Relaxed structures: Ba2LaFeO6

In Ba2LaFeO6, a fraction x of the Ba atoms was replaced by Sr. Every composition used one cell of 10 atoms with 2 of these sites, and the atoms and the lattice relaxed.

Ba2LaFeO6 (Fm-3m), spin-polarized, not the ground state, relaxed in HSE06 (VASP):
{"group": "Fm-3m", "cell": {"a": 8.376}, "sites": [["Ba", "8c", 0.25, 0.25, 0.25], ["Fe", "4b", 0, 0, 0.5], ["La", "4a", 0, 0, 0], ["O", "24e", 0, 0, 0.2771]]}

Ba2LaFeO6 (Fm-3m), spin-polarized, not the ground state, relaxed in PBEsol (VASP):
{"group": "Fm-3m", "cell": {"a": 8.33}, "sites": [["Ba", "8c", 0.25, 0.25, 0.25], ["Fe", "4b", 0, 0, 0.5], ["La", "4a", 0, 0, 0], ["O", "24e", 0, 0, 0.2769]]}

Ba2LaFeO6 (Fm-3m), spin-polarized, not the ground state, relaxed in WC (SIESTA):
{"group": "Fm-3m", "cell": {"a": 8.353}, "sites": [["Ba", "8c", 0.25, 0.25, 0.25], ["Fe", "4b", 0, 0, 0.5], ["La", "4a", 0, 0, 0], ["O", "24e", 0, 0, 0.2772]]}

BaSrLaFeO6 (F-43m), spin-polarized, not the ground state, unstable to distortion according to a learned potential, relaxed in r2SCAN (VASP):
{"group": "F-43m", "cell": {"a": 8.333}, "sites": [["Ba", "4c", 0.25, 0.25, 0.25], ["Fe", "4b", 0, 0, 0.5], ["La", "4a", 0, 0, 0], ["O", "24f", 0, 0, 0.2769], ["Sr", "4d", 0.25, 0.25, 0.75]]}

BaSrLaFeO6 (F-43m), spin-polarized, not the ground state, unstable to distortion according to a learned potential, relaxed in WC (GPAW):
{"group": "F-43m", "cell": {"a": 8.306}, "sites": [["Ba", "4c", 0.25, 0.25, 0.25], ["Fe", "4b", 0, 0, 0.5], ["La", "4a", 0, 0, 0], ["O", "24f", 0, 0, 0.2763], ["Sr", "4d", 0.25, 0.25, 0.75]]}

Sr2LaFeO6 (Fm-3m), spin-polarized, not the ground state, unstable to distortion according to a learned potential, relaxed in PBEsol (VASP):
{"group": "Fm-3m", "cell": {"a": 8.227}, "sites": [["Fe", "4b", 0, 0, 0.5], ["La", "4a", 0, 0, 0], ["O", "24e", 0, 0, 0.2762], ["Sr", "8c", 0.25, 0.25, 0.25]]}

Sr2LaFeO6 (Fm-3m), spin-polarized, not the ground state, unstable to distortion according to a learned potential, relaxed in r2SCAN (VASP):
{"group": "Fm-3m", "cell": {"a": 8.271}, "sites": [["Fe", "4b", 0, 0, 0.5], ["La", "4a", 0, 0, 0], ["O", "24e", 0, 0, 0.2765], ["Sr", "8c", 0.25, 0.25, 0.25]]}

Sr2LaFeO6 (Fm-3m), spin-polarized, not the ground state, unstable to distortion according to a learned potential, relaxed in WC (SIESTA):
{"group": "Fm-3m", "cell": {"a": 8.238}, "sites": [["Fe", "4b", 0, 0, 0.5], ["La", "4a", 0, 0, 0], ["O", "24e", 0, 0, 0.2766], ["Sr", "8c", 0.25, 0.25, 0.25]]}
